Crystal record: MnFeAu4Pd3 (Cm)

MnFeAu4Pd3 was derived from Mn2Au4Cu3 (C2/m) by replacing Cu by Pd, then replacing 50% of the Mn by Fe in an ordered pattern.

Method
r2SCAN: meta-GGA DFT (our DFT code), gave the structure
HSE06: hybrid DFT (our DFT code), relaxed for itself

Computing times, on virtual CPUs of a shared AMD EPYC server
Method | k-points | One run
r2SCAN (our DFT code) | 10×10×4 | 5 min on 2 CPUs
r2SCAN (VASP) | 10×10×4 | not given
TASK (VASP) | 10×10×4 | not given
r2SCAN+rVV10 (our DFT code) | 10×10×4 | 2.7 min on 2 CPUs
HSE06 (our DFT code) | 10×10×4 | 3.8 min on 16 CPUs
HSE03 (our DFT code) | 10×10×4 | 4.3 min on 16 CPUs
PBEsol+DMFT (w2dynamics) | 10×10×10 | not given
One run is the wall time to compute the 9-atom cell from scratch, at fixed geometry with those k-points, plus any analysis of its bands, orbitals and charges, which differs between methods. DMFT's k-points and times are for primitive cells, which can have fewer atoms, and one run covers its bands and all the iterations of its loop.

The formation energy's elemental references include antiferromagnetic fcc Mn. HSE06 tends to make a metal's bands too wide and its moments too large, so a GGA is often nearer to measurement. The density of states is a broadened average over interpolated bands, and can be 20% or more from the value at the Fermi level itself. Bulk MnFeAu4Pd3 was computed with parallel spins. At its relaxed geometry under PBEsol, the lower of two antiparallel starts ends about 20 meV per magnetic atom higher, and no other order was tried.

Structure
The crystal is monoclinic (Cm). Its primitive cell in JSON:
{"lattice_angstrom": [[4.4961, -1.9843, -0.0608], [4.4961, 1.9843, -0.0608], [-2.6452, 0.0, 8.0102]], "species": ["Fe", "Mn", "Pd", "Pd", "Pd", "Au", "Au", "Au", "Au"], "fractional": [[0.3286, 0.3286, 0.7672], [0.6706, 0.6706, 0.2304], [0.9936, 0.9936, 0.9957], [0.3336, 0.3336, 0.4448], [0.6748, 0.6748, 0.5624], [0.0051, 0.0051, 0.3333], [0.9994, 0.9994, 0.6686], [0.3314, 0.3314, 0.108], [0.6629, 0.6629, 0.8897]]}

Stability
At 0 K, the machine-learned potential PET-OMat-S finds no imaginary vibration in a supercell of 72 atoms.

Properties
Method | Formation energy (eV/atom) | Spin moment per atom (μB) | Volume per atom (Å³) | Density of states within 0.4 eV of E_F (states/eV per atom)
r2SCAN | −0.203 | 0.91 | 15.81 | 0.48
HSE06 | −0.324 | 0.94 | 16.16 | 0.30

It has no band gap in r2SCAN. It has none in HSE06 or HSE03 either. Dynamical mean-field theory (PBEsol+DMFT in w2dynamics; U = 6.6 eV and J = 0.82 eV on Fe d; U = 6 eV and J = 0.76 eV on Mn d; U = 5.1 eV and J = 0.7 eV on Pd d) describes the paramagnet at 600 K. Such results depend on U and J. The paramagnet is a metal whose carriers scatter strongly off the large moments of Fe and Mn, so no mass enhancement is given. It has unscreened d moments of up to 4.1 μB.